Crystal record: W2Ru7Ni (P3m1)

This crystal was modelled from Mo2Ru7Co (P3m1; itself made from Ru by substitution) by replacing Mo by W, then replacing Co by Ni.

Our DFT code relaxed the cell in PBEsol, with our DFT code's soft PAW datasets, plane waves to 420 eV, Gaussian smearing of 0.1 eV. A copy was also relaxed with the hybrid HSE06 (our DFT code) and the machine-learned potential SevenNet-0.

Computing times, on virtual CPUs of a shared AMD EPYC server
Method | k-points | One run
PBEsol (our DFT code) | 13×13×2 | 53 s on 1 CPU
v2-sregTM (VASP) | 13×13×2 | not given
r2SCAN (VASP) | 13×13×2 | not given
HSE06 (our DFT code) | 12×12×2 | 54 s on 8 CPUs
SevenNet-0 | n/a | under 1 s on 1 CPU
One run is the wall time to compute the 10-atom cell from scratch, at fixed geometry with those k-points, plus any analysis of its bands, orbitals and charges, which differs between methods.

The properties listed below are for a state with no moment on Ni. HSE06 tends to make a metal's bands too wide and its moments too large, so a GGA is often nearer to measurement. The density of states is a broadened average over interpolated bands, and can be 20% or more from the value at the Fermi level itself.

The crystal is trigonal (P3m1). Its primitive cell in fractional coordinates:
a, b, c = 2.708, 2.708, 21.392 Å; α, β, γ = 90°, 90°, 120°
Ni 0.3333 0.6667 0.6521
W 0.3333 0.6667 0.0488
W 0.6667 0.3333 0.5547
Ru 0.6667 0.3333 0.1535
Ru 0.3333 0.6667 0.2531
Ru 0.6667 0.3333 0.3508
Ru 0.3333 0.6667 0.4508
Ru 0.6667 0.3333 0.7478
Ru 0.3333 0.6667 0.8444
Ru 0.6667 0.3333 0.944

At 0 K, PBEsol finds no imaginary vibration at the zone centre. In PBEsol it is unstable against its elements.

Formation energy (eV/atom): PBEsol gives 0.070, HSE06 gives 0.118, SevenNet-0 gives 0.117
Volume per atom (Å³): PBEsol gives 13.59, HSE06 gives 13.54, SevenNet-0 gives 14.22
Bulk modulus (GPa): SevenNet-0 gives 268
Density of states at E_F (states/eV per atom): PBEsol gives 0.90, HSE06 gives 0.67
Highest phonon at Γ (cm⁻¹): PBEsol gives 268, SevenNet-0 gives 264

It has no band gap in PBEsol, and the states at the Fermi level are mainly Ru d. It has none in HSE06 either.